Relaxed structures: GaAl3As4

In GaAl3As4, every Al atom was replaced by B, In or Sb. Each began in the structure of GaAl3As4, and the atoms and the lattice relaxed within its symmetry.

GaAl3As4 (R3m), relaxed in LDA (VASP):
{"group": "R3m", "cell": {"a": 3.987, "c": 39.061}, "sites": [["Al", "3a", 0, 0, 0.0001], ["Al", "3a", 0, 0, 0.25], ["Al", "3a", 0, 0, 0.4998], ["As", "3a", 0, 0, 0.0627], ["As", "3a", 0, 0, 0.3126], ["As", "3a", 0, 0, 0.5624], ["As", "3a", 0, 0, 0.8124], ["Ga", "3a", 0, 0, 0.7501]]}

GaB3As4 (R3m), relaxed in LDA (VASP):
{"group": "R3m", "cell": {"a": 3.49, "c": 34.889}, "sites": [["As", "3a", 0, 0, 0.0535], ["As", "3a", 0, 0, 0.3093], ["As", "3a", 0, 0, 0.5648], ["As", "3a", 0, 0, 0.8203], ["B", "3a", 0, 0, 0.2502], ["B", "3a", 0, 0, 0.5057], ["B", "3a", 0, 0, 0.9947], ["Ga", "3a", 0, 0, 0.7514]]}

GaIn3As4 (R3m), relaxed in LDA (VASP):
{"group": "R3m", "cell": {"a": 4.196, "c": 41.164}, "sites": [["As", "3a", 0, 0, 0.1909], ["As", "3a", 0, 0, 0.4388], ["As", "3a", 0, 0, 0.6866], ["As", "3a", 0, 0, 0.9341], ["Ga", "3a", 0, 0, 0.25], ["In", "3a", 0, 0, 0.5021], ["In", "3a", 0, 0, 0.7499], ["In", "3a", 0, 0, 0.9976]]}

GaSb3As4 (R3m), unstable to distortion according to a learned potential, relaxed in LDA (VASP):
{"group": "R3m", "cell": {"a": 3.891, "c": 52.484}, "sites": [["As", "3a", 0, 0, 0.0697], ["As", "3a", 0, 0, 0.3145], ["As", "3a", 0, 0, 0.5581], ["As", "3a", 0, 0, 0.7995], ["Ga", "3a", 0, 0, 0.7514], ["Sb", "3a", 0, 0, 0.0095], ["Sb", "3a", 0, 0, 0.253], ["Sb", "3a", 0, 0, 0.4942]]}

GaSb3As4 (R3m), held on the lattice of GaAl3As4, relaxed in LDA (VASP):
{"group": "R3m", "cell": {"a": 3.988, "c": 39.044}, "sites": [["As", "3a", 0, 0, 0.206], ["As", "3a", 0, 0, 0.4437], ["As", "3a", 0, 0, 0.682], ["As", "3a", 0, 0, 0.9088], ["Ga", "3a", 0, 0, 0.274], ["Sb", "3a", 0, 0, 0.5076], ["Sb", "3a", 0, 0, 0.7458], ["Sb", "3a", 0, 0, 0.982]]}
